Relaxed structures: Hf2ZrTiO8

One point defect at a time was put into Hf2ZrTiO8: O vacancy (3-fold site); Hf vacancy. The perfect cell has 24 atoms. Its lattice was held, and the atoms relaxed.

A neutral O vacancy (3-fold site) in Hf2ZrTiO8 (I-42m), 24-atom cell, relaxed in PBE (VASP):
23
Lattice="0 3.5676 5.2565 0 -3.5676 5.2565 7.1351 0 0" pbc="T T T"
Ti 0 0.005 0.079
O 1.682 -0.174 0.965
O 5.453 -0.174 0.965
O 1.477 0.012 3.573
O 5.659 0.012 3.573
O 3.568 -1.544 4.186
O 3.568 1.626 4.323
O 0 2.004 4.298
O 0 -1.99 4.38
Zr 3.568 -3.524 5.217
Zr 0 0.019 5.255
Ti 3.568 0.05 5.286
O 1.951 0.04 6.224
O 5.184 0.04 6.224
O 3.568 -2.032 6.903
O 0 -1.619 6.911
O 0 1.464 6.972
Hf 1.837 1.809 7.84
Hf 5.298 1.809 7.84
Hf 1.783 -1.758 7.914
Hf 5.352 -1.758 7.914
O 2.084 0.018 8.822
O 5.051 0.018 8.822

A neutral Hf vacancy in Hf2ZrTiO8 (I-42m), 24-atom cell, spin-polarized, relaxed in PBE (VASP):
23
Lattice="0 3.5676 5.2565 0 -3.5676 5.2565 7.1351 0 0" pbc="T T T"
O 1.521 0.289 0.768
O 5.552 0.136 1.134
Hf 1.784 -1.784 2.75
O 1.289 0.006 3.427
O 5.433 0.218 3.933
O 3.329 1.616 4.289
O 0.239 1.952 4.289
O 0.195 -2.02 4.373
O 3.373 -1.547 4.373
Zr 3.64 -3.534 5.23
Zr 7.063 -0.034 5.23
Ti 3.804 0.062 5.212
Ti 6.899 3.506 5.212
O 2.047 -0.289 6.024
O 5.151 -0.136 6.391
O 0.297 1.501 6.657
O 3.27 2.066 6.657
O 3.574 -2.196 6.996
O 7.128 -1.371 6.996
Hf 1.784 -1.784 7.843
Hf 5.351 -1.784 7.869
O 2.279 -0.006 8.684
O 5.27 -0.218 9.19
